Computed properties of OsHBr4Cl2 (P-1)

OsHBr4Cl2 was derived from OsHBr6 (C2/m) by replacing 33.3% of the Br by Cl in an ordered pattern.

VASP relaxed the cell in HSE06+D3, with PBE PAW potentials (H, Cl, Br, Os), a 520 eV cutoff, Gaussian smearing of 0.1 eV, 25% exact exchange screened at 0.2 1/Å, and energies, forces and stresses corrected to twice the k-points along each axis by r2SCAN's change. A copy was also relaxed with r2SCAN+D3(BJ) (VASP) and rev-vdW-DF2 (VASP).

Computing times, on virtual CPUs of a shared Intel Xeon server
Method | k-points | One run
HSE06+D3 (VASP) | 3×3×3 | 9.2 min on 16 CPUs
rev-vdW-DF2 (VASP) | 8×8×7 | 6.9 min on 16 CPUs
r2SCAN+D3(BJ) (VASP) | 8×8×7 | 11 min on 16 CPUs
One run is the wall time to compute the 8-atom cell from scratch, at fixed geometry with those k-points, plus any analysis of its bands, orbitals and charges, which differs between methods. Semilocal runs correct the energies, forces and stresses of HSE06+D3 (VASP) for a coarse k-mesh, and a single run's time leaves them out.

Spin-orbit coupling is left out of the properties listed below, though the crystal holds Os. The formation energy's elemental references include the Br2 molecule. HSE06+D3 (VASP): In tests on layered crystals, this functional mostly had a layer's own lattice within 1%, but put the layers 2 to 3% too far apart. The HSE06+D3 k-mesh is coarse, which can put its gap about 0.05 eV off. The density of states is a broadened average over interpolated bands, and can be 20% or more from the value at the Fermi level itself. The spins were started parallel, and another order may lie lower.

The crystal is triclinic (P-1). Its primitive cell in fractional coordinates:
a, b, c = 6.733, 6.479, 6.479 Å; α, β, γ = 103.71°, 100.88°, 117.74°
H 0 0 0.5
Br 0.2086 0.212 0.7581
Br 0.7914 0.788 0.2419
Br 0.6213 0.9064 0.763
Br 0.3787 0.0936 0.237
Cl 0.0727 0.3727 0.2251
Cl 0.9273 0.6273 0.7749
Os 0 0 0

Property | HSE06+D3 | r2SCAN+D3(BJ) | rev-vdW-DF2
Band gap (eV) | 1.46 | 0.47 | 0.00
Formation energy (eV/atom) | n/a | −0.473 | −0.402
Spin moment per atom (μB) | 0.37 | 0.37 | 0.35
Volume per atom (Å³) | 28.48 | 25.90 | 25.28
Density of states within 0.4 eV of E_F (states/eV per atom) | n/a | n/a | 0.48

Local-orbital LDA in the program SIESTA has no result, as its relaxation didn't settle in 14 steps.